Trigonal SrAl2B2S7 from first principles

This crystal was modelled from BaAl2B2O7 (R32) by replacing Ba by Sr, then replacing O by S.

r2SCAN: meta-GGA DFT (VASP), gave the structure
HSE06: hybrid DFT (VASP), at the r2SCAN geometry
PBEsol: plane-wave DFT (Quantum ESPRESSO), relaxed for itself

Computing times, on virtual CPUs of a shared server
Method | k-points | One run
r2SCAN (VASP) | 5×5×5 | not given
r2SCAN (GPAW) | 5×5×5 | 58 min on 8 CPUs
PBEsol (Quantum ESPRESSO) | 5×5×5 | not given
rSCAN (GPAW) | 5×5×5 | 58 min on 8 CPUs
HSE06 (VASP) | 3×3×3 | not given
One run is the wall time to compute the 12-atom cell from scratch, at fixed geometry with those k-points, plus any analysis of its bands, orbitals and charges, which differs between methods.

A machine-learned potential finds that this structure, once disturbed, distorts and gains at least 52 meV per atom. The formation energy's elemental references include the S8 molecule.

The crystal is trigonal (R32). Its primitive cell in POSCAR format:
SrAl2B2S7
1.0
3.0016 -5.199 0
6.0032 0 0
-3.0016 1.733 10.2861
B S Al Sr
2 7 2 1
Direct
0.2623 0.2623 0.7869
0.7377 0.7377 0.2131
0.7377 0.4328 0.2069
0.0363 0.7377 0.2069
0.4328 0.0363 0.2069
0.5 0.5 0.5
0.2623 0.9637 0.7931
0.5672 0.2623 0.7931
0.9637 0.5672 0.7931
0.4307 0.4307 0.292
0.5693 0.5693 0.708
0 0 0

Method | Band gap (eV) | Formation energy (eV/atom) | Volume per atom (Å³) | Harmonic-mean electron mass (m_e)
r2SCAN | 2.86 | −1.059 | 26.75 | 0.977
HSE06 | 3.50 | n/a | n/a | n/a
PBEsol | 2.39 | −0.887 | 26.29 | 0.962

In r2SCAN the gap is indirect; the valence edge is mainly S p.

At 0 K, the machine-learned potential MACE-MPA-0 finds it unstable, with imaginary vibration at the zone centre (down to 97i cm⁻¹).